Relaxed structures: InAlAsN

Biaxial strain was applied to InAlAsN in the (001) plane. Positive strain is tensile. Indices refer to the conventional cell of the ordered crystal (Pmm2). The atoms and the rest of the lattice relaxed, so that the only stress is the imposed one.

InAlAsN (Pmm2), relaxed in PBE (Quantum ESPRESSO):
{"group": "Pmm2", "cell": {"a": 3.296, "b": 4.042, "c": 5.641}, "sites": [["Al", "1d", 0.5, 0.5, 0.5586], ["As", "1c", 0.5, 0, 0.2996], ["In", "1a", 0, 0, 0.9139], ["N", "1b", 0, 0.5, 0.7279]]}

InAlAsN (Pmm2), -1.5% biaxial strain in the (001) plane, relaxed in PBE (Quantum ESPRESSO):
{"group": "Pmm2", "cell": {"a": 3.246, "b": 3.981, "c": 5.728}, "sites": [["Al", "1d", 0.5, 0.5, 0.5571], ["As", "1c", 0.5, 0, 0.2985], ["In", "1a", 0, 0, 0.9158], ["N", "1b", 0, 0.5, 0.7286]]}

InAlAsN (Pmm2), -0.75% biaxial strain in the (001) plane, relaxed in PBE (Quantum ESPRESSO):
{"group": "Pmm2", "cell": {"a": 3.271, "b": 4.011, "c": 5.685}, "sites": [["Al", "1d", 0.5, 0.5, 0.5578], ["As", "1c", 0.5, 0, 0.299], ["In", "1a", 0, 0, 0.9149], ["N", "1b", 0, 0.5, 0.7283]]}

InAlAsN (Pmm2), +0.75% biaxial strain in the (001) plane, relaxed in PBE (Quantum ESPRESSO):
{"group": "Pmm2", "cell": {"a": 3.321, "b": 4.072, "c": 5.597}, "sites": [["Al", "1d", 0.5, 0.5, 0.5593], ["As", "1c", 0.5, 0, 0.3002], ["In", "1a", 0, 0, 0.9129], ["N", "1b", 0, 0.5, 0.7275]]}

InAlAsN (Pmm2), +1.5% biaxial strain in the (001) plane, relaxed in PBE (Quantum ESPRESSO):
{"group": "Pmm2", "cell": {"a": 3.345, "b": 4.102, "c": 5.553}, "sites": [["Al", "1d", 0.5, 0.5, 0.5601], ["As", "1c", 0.5, 0, 0.3008], ["In", "1a", 0, 0, 0.912], ["N", "1b", 0, 0.5, 0.7271]]}

InAlAsN (Pmm2), +1.5% biaxial strain in the (001) plane, other dimensions held, relaxed in PBE (Quantum ESPRESSO):
{"group": "Pmm2", "cell": {"a": 3.345, "b": 4.102, "c": 5.641}, "sites": [["Al", "1d", 0.5, 0.5, 0.5599], ["As", "1c", 0.5, 0, 0.3003], ["In", "1a", 0, 0, 0.9135], ["N", "1b", 0, 0.5, 0.7263]]}
